Crystal record: BGaAl2Sb4 (Cm)

BGaAl2Sb4 was modelled from InGaAl2As4 (Cm; itself made from AlAs by substitution) by replacing As by Sb, then replacing In by B.

How was it computed?
r2SCAN: meta-GGA DFT (VASP), gave the structure
HSE06@PBE: hybrid DFT (GPAW), at the r2SCAN geometry
PBE: plane-wave DFT (VASP), relaxed for itself
PET-MAD-S 1.6: machine-learned potential, relaxed for itself

Computing times, on virtual CPUs of a shared server
Method | k-points | One run
r2SCAN (VASP) | 9×9×5 | not given
r2SCAN (GPAW) | 9×9×5 | 9.3 min on 8 CPUs
PBE (VASP) | 9×9×5 | not given
rSCAN (VASP) | 9×9×5 | not given
HSE06@PBE (GPAW) | 5×5×3 | 7.5 min on 8 CPUs
PET-MAD-S 1.6 | n/a | under 1 s on 1 CPU
One run is the wall time to compute the 8-atom cell from scratch, at fixed geometry with those k-points, plus any analysis of its bands, orbitals and charges, which differs between methods.

What does the calculation predict?
Property | r2SCAN | HSE06@PBE | PBE | PET-MAD-S 1.6
Band gap (eV) | 0.27 | 0.64 | 0.07 | n/a
Formation energy (eV/atom) | 0.000 | n/a | 0.070 | −0.012
Volume per atom (Å³) | 26.33 | n/a | 26.95 | 26.16
Bulk modulus (GPa) | n/a | n/a | n/a | 60

What is known of its stability?
At 0 K, PET-MAD-S 1.6 finds no imaginary vibration in a supercell of 64 atoms.

Where are the atoms?
The crystal is monoclinic (Cm). Its primitive cell in extended XYZ format, in Å:
8
Lattice="6.9753 -2.0899 0.0189 6.9753 2.0899 0.0189 -1.2488 0 7.2218" pbc="T T T"
Al 6.331 0 3.642
Al 2.581 0 5.498
Ga 10.122 0 1.718
Sb 7.529 0 1.173
Sb 3.722 0 3.14
Sb -0.073 0 5.197
Sb 10.44 0 6.839
B -1.244 0 7.219

Al has 4 Sb at 2.62 to 2.74 Å; Ga has 4 Sb at 2.60 to 2.65 Å; B has 4 Sb at 2.30 to 2.45 Å.